Relaxed structures: InAlAs2

In InAlAs2, one Al atom in 9 was replaced by Be, Zn or Cd. All runs used one cell of 36 atoms, in which the atoms and the lattice relaxed.

InAlAs2 (P-3m1), relaxed in PBEsol (VASP):
{"group": "P-3m1", "cell": {"a": 3.837, "c": 6.447}, "sites": [["Al", "1b", 0, 0, 0.5], ["As", "2d", "1/3", "2/3", 0.2783], ["In", "1a", 0, 0, 0]]}

Be substituting for Al in InAlAs2 (P-3m1), 1 in 9, relaxed in r2SCAN (VASP):
{"group": "R-3m", "cell": {"a": 11.57, "c": 19.095}, "sites": [["Al", "6c", 0, 0, 0.1682], ["Al", "18g", 0, 0.3324, 0.5], ["As", "18h", 0.1095, 0.219, 0.5718], ["As", "18h", 0.1106, 0.2213, 0.9066], ["As", "18h", 0.1107, 0.2214, 0.2418], ["Be", "3b", 0, 0, 0.5], ["In", "3a", 0, 0, 0], ["In", "6c", 0, 0, 0.3371], ["In", "18f", 0, 0.3323, 0]]}

Be substituting for Al in InAlAs2 (P-3m1), 1 in 9, relaxed in PBEsol (VASP):
{"group": "R-3m", "cell": {"a": 11.487, "c": 19.209}, "sites": [["Al", "6c", 0, 0, 0.1674], ["Al", "18g", 0, 0.3325, 0.5], ["As", "18h", 0.1078, 0.2157, 0.5709], ["As", "18h", 0.1109, 0.2217, 0.9069], ["As", "18h", 0.111, 0.222, 0.2409], ["Be", "3b", 0, 0, 0.5], ["In", "3a", 0, 0, 0], ["In", "6c", 0, 0, 0.3353], ["In", "18f", 0, 0.3327, 0]]}

Zn substituting for Al in InAlAs2 (P-3m1), 1 in 9, relaxed in r2SCAN (VASP):
{"group": "R-3m", "cell": {"a": 11.591, "c": 19.212}, "sites": [["Al", "6c", 0, 0, 0.1692], ["Al", "18g", 0, 0.3329, 0.5], ["As", "18h", 0.1069, 0.5535, 0.2413], ["As", "18h", 0.1101, 0.2201, 0.9057], ["As", "18h", 0.1108, 0.2217, 0.2426], ["In", "3a", 0, 0, 0], ["In", "6c", 0, 0, 0.3372], ["In", "18f", 0, 0.3316, 0], ["Zn", "3b", 0, 0, 0.5]]}

Zn substituting for Al in InAlAs2 (P-3m1), 1 in 9, relaxed in PBEsol (VASP):
{"group": "R-3m", "cell": {"a": 11.509, "c": 19.315}, "sites": [["Al", "6c", 0, 0, 0.1692], ["Al", "18g", 0, 0.3328, 0.5], ["As", "18h", 0.1082, 0.5541, 0.2407], ["As", "18h", 0.1101, 0.2203, 0.9057], ["As", "18h", 0.111, 0.222, 0.2423], ["In", "3a", 0, 0, 0], ["In", "6c", 0, 0, 0.3365], ["In", "18f", 0, 0.3314, 0], ["Zn", "3b", 0, 0, 0.5]]}

Cd substituting for Al in InAlAs2 (P-3m1), 1 in 9, relaxed in r2SCAN (VASP):
{"group": "R-3m", "cell": {"a": 11.619, "c": 19.35}, "sites": [["Al", "6c", 0, 0, 0.1693], ["Al", "18g", 0, 0.3341, 0.5], ["As", "18h", 0.0993, 0.5496, 0.2434], ["As", "18h", 0.1097, 0.2194, 0.9052], ["As", "18h", 0.1109, 0.2218, 0.2433], ["Cd", "3b", 0, 0, 0.5], ["In", "3a", 0, 0, 0], ["In", "6c", 0, 0, 0.3361], ["In", "18f", 0, 0.3318, 0]]}

Cd substituting for Al in InAlAs2 (P-3m1), 1 in 9, relaxed in PBEsol (VASP):
{"group": "R-3m", "cell": {"a": 11.536, "c": 19.449}, "sites": [["Al", "6c", 0, 0, 0.1697], ["Al", "18g", 0, 0.334, 0.5], ["As", "18h", 0.0998, 0.5499, 0.2428], ["As", "18h", 0.1097, 0.2195, 0.9052], ["As", "18h", 0.111, 0.222, 0.2429], ["Cd", "3b", 0, 0, 0.5], ["In", "3a", 0, 0, 0], ["In", "6c", 0, 0, 0.3362], ["In", "18f", 0, 0.3316, 0]]}
